Computed properties of SrLi6Zn4 (P-6m2)

This crystal was modelled from SrMg6Zn4 (P-6m2) by replacing Mg by Li.

r2SCAN: meta-GGA DFT (our DFT code), gave the structure
HSE06: hybrid DFT (our DFT code), relaxed for itself
PBEsol: plane-wave DFT (our DFT code), relaxed for itself
MACE-MPA-0: machine-learned potential, relaxed for itself

Computing times, on virtual CPUs of a shared AMD EPYC server
Method | k-points | One run
r2SCAN (our DFT code) | 5×5×7 | 35 s on 1 CPU
PBEsol (our DFT code) | 5×5×7 | 19 s on 1 CPU
r2SCAN+rVV10+SOC (our DFT code) | 5×5×7 | 74 s on 1 CPU
HSE06 (our DFT code) | 5×5×7 | 62 s on 4 CPUs
HISS (our DFT code) | 5×5×7 | 61 s on 4 CPUs
MACE-MPA-0 | n/a | under 1 s on 1 CPU
One run is the wall time to compute the 11-atom cell from scratch, at fixed geometry with those k-points, plus any analysis of its bands, orbitals and charges, which differs between methods.

r2SCAN: This metal's shear constants change too much with the k-mesh or smearing to give. HSE06 tends to make a metal's bands too wide and its moments too large, so a GGA is often nearer to measurement. The density of states is a broadened average over interpolated bands, and can be 20% or more from the value at the Fermi level itself.

The crystal is hexagonal (P-6m2). Its primitive cell in extended XYZ format, in Å:
11
Lattice="7.4059 0 0 -3.703 6.4137 0 0 0 4.4968" pbc="T T T"
Li 2.246 2.979 0
Li 5.16 2.979 0
Li 3.703 0.455 0
Li -1.416 5.094 2.248
Li 1.416 5.094 2.248
Li 0 2.64 2.248
Zn 0 4.276 0
Zn 4.992 1.394 2.248
Zn 2.414 1.394 2.248
Zn 3.703 3.626 2.248
Sr 0 0 0

Property | r2SCAN | HSE06 | PBEsol | MACE-MPA-0
Formation energy (eV/atom) | −0.097 | −0.088 | −0.080 | −0.115
Volume per atom (Å³) | 19.42 | 20.06 | 18.85 | 19.48
Bulk modulus (GPa) | 27 | n/a | 28 | 23
Density of states within 0.4 eV of E_F (states/eV per atom) | 0.45 | 0.41 | 0.49 | n/a

It has no band gap in r2SCAN. It has none in HSE06 or HISS either. OFR2 in the program VASP has no result, as its relaxation didn't settle in 14 steps.

At 0 K, MACE-MPA-0 finds it unstable, with imaginary vibration at the zone centre (down to 31i cm⁻¹).